Computed properties of BaIrRhC2 (I-4m2)

BaIrRhC2 was built from BaIrRhB2 (I-4m2) by replacing B by C.

How was it computed?
Our DFT code relaxed the cell in r2SCAN, with our DFT code's soft PAW datasets, plane waves to 500 eV, Gaussian smearing of 0.1 eV. A copy was also relaxed with the hybrid HSE06 (our DFT code).

Computing times, on virtual CPUs of a shared AMD EPYC server
Method | k-points | One run
r2SCAN (our DFT code) | 9×9×9 | 51 s on 1 CPU
r2SCAN-L (VASP) | 9×9×9 | not given
LAK (VASP) | 9×9×9 | not given
HSE06 (our DFT code) | 7×7×7 | 56 s on 2 CPUs
One run is the wall time to compute the 5-atom cell from scratch, at fixed geometry with those k-points, plus any analysis of its bands, orbitals and charges, which differs between methods.

The formation energy's elemental references include diamond-cubic C. The plasma energy is the unscreened one, from the bands' slopes on the Fermi surface, which was sampled on a fine grid of its own, and not on the k-mesh. It is not the plasmon's energy, which is shifted by transitions between bands. Among metals that have been measured, Drude fits to optical data mostly come within 10% of such values for simple and noble metals. They are up to about 40% lower for transition metals and their compounds, and lower still for strongly correlated ones. The mean over directions is a root mean square. Spin-orbit coupling can matter with Ir: in tests on metals with 5d elements, it lowered the plasma energy by 5% typically and 17% at most. The resistivity is only the part that phonons cause in a perfect, ordered crystal, by the Boltzmann equation with harmonic phonons and no thermal expansion. In tests, half of 74 compounds measured 1.1 to 2 times r2SCAN's value, or 1.2 to 2.1 times PBEsol's, in part from their defects. A quarter measured more, carbides often several times as much, and a few about a third less than was computed. Spin-orbit coupling is left out, and can matter with Ir: in tests with Ta, W, Re, Ir and Pt, leaving it out put the resistivity 4 to 36% low. The mean over directions is the inverse of the mean conductivity, and is near a polycrystal's value. HSE06 tends to make a metal's bands too wide and its moments too large, so a GGA is often nearer to measurement.

What does the calculation predict?
Property | Method and value
Formation energy (eV/atom) | r2SCAN gives 0.017, HSE06 gives 0.063
Volume per atom (Å³) | r2SCAN gives 16.12, HSE06 gives 15.93
Resistivity from phonons at 300 K (mean over directions), in μΩ cm | r2SCAN gives 32.0
Drude plasma energy (mean over directions), in eV | r2SCAN gives 2.95

It has no band gap in r2SCAN. It has none in HSE06 either. In GPAW, PBEsol gives a formation energy of 0.135 eV/atom (while in our DFT code it gives 0.092 eV/atom).

What is known of its stability?
At 0 K, r2SCAN finds no imaginary vibration in a supercell of 320 atoms.

Where are the atoms?
The crystal is tetragonal (I-4m2). Its primitive cell in extended XYZ format, in Å:
5
Lattice="0 -3.7211 0 -3.7211 0 0 1.8606 -1.8606 -5.8226" pbc="T T T"
C -1.861 -1.861 -1.917
C 0 -3.721 -3.906
Rh 0 -1.861 -2.911
Ba 0 0 0
Ir -1.861 -3.721 -2.911